Relaxed structures: AuO2F6

A uniaxial stress strained AuO2F6 along [100]. Positive strain is tensile. The atoms and the rest of the lattice relaxed, so that the only stress is the imposed one.

AuO2F6 (P-1), relaxed in r2SCAN+D3(BJ) (VASP):
{"group": "P-1", "cell": {"a": 4.722, "b": 4.962, "c": 5.072, "alpha": 91.46, "beta": 98.26, "gamma": 106.19}, "sites": [["Au", "1a", 0, 0, 0], ["F", "2i", 0.0317, 0.677, 0.8029], ["F", "2i", 0.1953, 0.907, 0.3289], ["F", "2i", 0.3782, 0.2253, 0.9267], ["O", "2i", 0.3814, 0.4525, 0.5277]]}

AuO2F6 (P-1), relaxed in rev-vdW-DF2 (VASP):
{"group": "P-1", "cell": {"a": 4.807, "b": 5.004, "c": 5.102, "alpha": 92.42, "beta": 98.17, "gamma": 105.33}, "sites": [["Au", "1a", 0, 0, 0], ["F", "2i", 0.0402, 0.6775, 0.8022], ["F", "2i", 0.2015, 0.916, 0.3288], ["F", "2i", 0.3691, 0.2253, 0.9252], ["O", "2i", 0.3822, 0.4605, 0.5283]]}

AuO2F6 (P-1), -1% uniaxial strain along [100], relaxed in r2SCAN+D3(BJ) (VASP):
{"group": "P-1", "cell": {"a": 4.673, "b": 4.97, "c": 5.093, "alpha": 91.2, "beta": 98.19, "gamma": 106.27}, "sites": [["Au", "1a", 0, 0, 0], ["F", "2i", 0.0327, 0.6783, 0.8044], ["F", "2i", 0.1951, 0.9066, 0.3285], ["F", "2i", 0.3817, 0.2265, 0.9262], ["O", "2i", 0.3801, 0.4516, 0.5274]]}

AuO2F6 (P-1), -1% uniaxial strain along [100], relaxed in rev-vdW-DF2 (VASP):
{"group": "P-1", "cell": {"a": 4.761, "b": 5.019, "c": 5.122, "alpha": 92.35, "beta": 97.81, "gamma": 105.63}, "sites": [["Au", "1a", 0, 0, 0], ["F", "2i", 0.04, 0.6784, 0.8028], ["F", "2i", 0.1997, 0.9154, 0.3276], ["F", "2i", 0.3737, 0.2261, 0.9249], ["O", "2i", 0.381, 0.4557, 0.5277]]}

AuO2F6 (P-1), -2% uniaxial strain along [100], relaxed in r2SCAN+D3(BJ) (VASP):
{"group": "P-1", "cell": {"a": 4.626, "b": 4.981, "c": 5.114, "alpha": 91.07, "beta": 98.07, "gamma": 106.33}, "sites": [["Au", "1a", 0, 0, 0], ["F", "2i", 0.0335, 0.6795, 0.8053], ["F", "2i", 0.1949, 0.9066, 0.3279], ["F", "2i", 0.3848, 0.2276, 0.926], ["O", "2i", 0.3789, 0.4487, 0.5265]]}

AuO2F6 (P-1), -2% uniaxial strain along [100], relaxed in rev-vdW-DF2 (VASP):
{"group": "P-1", "cell": {"a": 4.713, "b": 5.033, "c": 5.142, "alpha": 92.25, "beta": 97.56, "gamma": 105.86}, "sites": [["Au", "1a", 0, 0, 0], ["F", "2i", 0.0403, 0.6794, 0.8036], ["F", "2i", 0.1987, 0.9152, 0.3266], ["F", "2i", 0.3778, 0.2272, 0.9246], ["O", "2i", 0.3798, 0.4521, 0.5271]]}

AuO2F6 (P-1), -3% uniaxial strain along [100], relaxed in r2SCAN+D3(BJ) (VASP):
{"group": "P-1", "cell": {"a": 4.578, "b": 4.985, "c": 5.136, "alpha": 90.97, "beta": 97.84, "gamma": 106.16}, "sites": [["Au", "1a", 0, 0, 0], ["F", "2i", 0.035, 0.6804, 0.8058], ["F", "2i", 0.1935, 0.9055, 0.327], ["F", "2i", 0.3878, 0.2286, 0.9263], ["O", "2i", 0.3785, 0.4437, 0.5254]]}

AuO2F6 (P-1), -3% uniaxial strain along [100], relaxed in rev-vdW-DF2 (VASP):
{"group": "P-1", "cell": {"a": 4.665, "b": 5.049, "c": 5.164, "alpha": 92.14, "beta": 97.35, "gamma": 106.02}, "sites": [["Au", "1a", 0, 0, 0], ["F", "2i", 0.0409, 0.6805, 0.8046], ["F", "2i", 0.1982, 0.9155, 0.3258], ["F", "2i", 0.3814, 0.2284, 0.9242], ["O", "2i", 0.3787, 0.4485, 0.5263]]}

AuO2F6 (P-1), -3% uniaxial strain along [100], other dimensions held, relaxed in r2SCAN+D3(BJ) (VASP):
{"group": "P-1", "cell": {"a": 4.579, "b": 4.953, "c": 5.072, "alpha": 91.59, "beta": 97.96, "gamma": 105.83}, "sites": [["Au", "1a", 0, 0, 0], ["F", "2i", 0.036, 0.6765, 0.8034], ["F", "2i", 0.195, 0.9071, 0.3311], ["F", "2i", 0.3876, 0.2279, 0.9286], ["O", "2i", 0.379, 0.4472, 0.5276]]}

AuO2F6 (P-1), -3% uniaxial strain along [100], other dimensions held, relaxed in rev-vdW-DF2 (VASP):
{"group": "P-1", "cell": {"a": 4.666, "b": 4.994, "c": 5.097, "alpha": 92.52, "beta": 98.01, "gamma": 104.85}, "sites": [["Au", "1a", 0, 0, 0], ["F", "2i", 0.0453, 0.6769, 0.8029], ["F", "2i", 0.2022, 0.9163, 0.3315], ["F", "2i", 0.3777, 0.2278, 0.9272], ["O", "2i", 0.3795, 0.4542, 0.5276]]}
